Relaxed structures: Ga2AsSb

One point defect at a time was put into Ga2AsSb: As-on-Ga antisite (next to 1 As and 3 Sb); Sb vacancy; Ga interstitial. The perfect cell has 28 atoms. Its lattice was held, and the atoms relaxed.

A neutral As-on-Ga antisite (next to 1 As and 3 Sb) in Ga2AsSb (R3m), 28-atom cell, relaxed in PBE (VASP):
{"group": "R3", "cell": {"a": 11.207, "c": 20.759}, "sites": [["As", "3a", 0, 0, 0.861], ["As", "3a", 0, 0, 0.991], ["As", "9b", 0.0483, 0.2381, 0.5427], ["As", "9b", 0.1433, 0.7162, 0.875], ["Ga", "3a", 0, 0, 0.5059], ["Ga", "9b", 0.0488, 0.2383, 0.1747], ["Ga", "9b", 0.0515, 0.2391, 0.6624], ["Ga", "9b", 0.1416, 0.7158, 0.503], ["Ga", "9b", 0.1439, 0.7159, 0.9944], ["Sb", "3a", 0, 0, 0.3757], ["Sb", "9b", 0.0478, 0.2406, 0.0456], ["Sb", "9b", 0.1432, 0.7182, 0.3745]]}

A neutral Ga interstitial in Ga2AsSb (R3m), 28-atom cell, relaxed in PBE (VASP):
{"group": "R3", "cell": {"a": 11.207, "c": 20.759}, "sites": [["As", "3a", 0, 0, 0.8694], ["As", "9b", 0.0563, 0.2362, 0.5433], ["As", "9b", 0.1427, 0.716, 0.8744], ["Ga", "3a", 0, 0, 0.1249], ["Ga", "3a", 0, 0, 0.5047], ["Ga", "3a", 0, 0, 0.9877], ["Ga", "9b", 0.0501, 0.2357, 0.6626], ["Ga", "9b", 0.052, 0.2536, 0.1742], ["Ga", "9b", 0.1414, 0.713, 0.5049], ["Ga", "9b", 0.1425, 0.7124, 0.9941], ["Sb", "3a", 0, 0, 0.3751], ["Sb", "9b", 0.048, 0.2406, 0.0408], ["Sb", "9b", 0.1435, 0.7172, 0.376]]}
